Relaxed structures: LaGaO3

The crystal structure of LaGaO3 was changed from R-3c to I4/mcm, Pm-3m or Imma. The composition was held, and the atoms and the lattice relaxed within each structure's symmetry.

LaGaO3 (I4/mcm), unstable to distortion according to a learned potential, relaxed in PBEsol (VASP):
{"group": "I4/mcm", "cell": {"a": 5.451, "c": 7.837}, "sites": [["Ga", "4c", 0, 0, 0], ["La", "4b", 0, 0.5, 0.25], ["O", "4a", 0, 0, 0.25], ["O", "8h", 0.1951, 0.3049, 0]]}
